Computed properties of SrCa2Zr2Nb2O12 (R-3m)

SrCa2Zr2Nb2O12 was derived from Sr3Zr2Nb2O12 (R-3m) by replacing 66.7% of the Sr by Ba in an ordered pattern, then replacing Ba by Ca.

Structure relaxed by PBEsol in the program VASP. Also run on that structure: the hybrid HSE06@PBE (GPAW). Relaxed separately: the machine-learned potential SevenNet-0+D3(BJ).

Computing times, on virtual CPUs of a shared server
Method | k-points | One run
PBEsol (VASP) | 4×4×4 | not given
LAK (VASP) | 4×4×4 | not given
HSE06@PBE (GPAW) | 2×2×2 | 6.2 min on 4 CPUs
SevenNet-0+D3(BJ) | n/a | under 1 s on 1 CPU
One run is the wall time to compute the 19-atom cell from scratch, at fixed geometry with those k-points, plus any analysis of its bands, orbitals and charges, which differs between methods.

A machine-learned potential finds that this structure, once disturbed, distorts and gains at least 68 meV per atom.

Property | Method and value
Band gap (eV) | PBEsol gives 2.24, HSE06@PBE gives 4.20
Formation energy (eV/atom) | PBEsol gives −3.110, SevenNet-0+D3(BJ) gives −2.989
Volume per atom (Å³) | PBEsol gives 13.69, SevenNet-0+D3(BJ) gives 14.17
Harmonic-mean electron mass (m_e) | PBEsol gives 0.540
Harmonic-mean hole mass (m_e) | PBEsol gives 1.35

In PBEsol the gap is direct; the valence edge is mainly O p; the conduction edge is mainly Nb d and Zr d.

At 0 K, SevenNet-0+D3(BJ) finds it unstable, with imaginary vibration at the zone centre (down to 199i cm⁻¹).

{"space_group": "R-3m (No. 166, hexagonal axes)", "abc_angstrom": [5.73, 5.73, 27.436], "angles": [90, 90, 120], "sites": [["O", "18h", 0.1543, 0.3087, 0.0826], ["O", "9e", 0, 0.5, 0], ["O", "9d", 0, 0.5, 0.5], ["Ca", "6c", 0, 0, 0.2591], ["Sr", "3a", 0, 0, 0], ["Zr", "6c", 0, 0, 0.3803], ["Nb", "6c", 0, 0, 0.1284]]}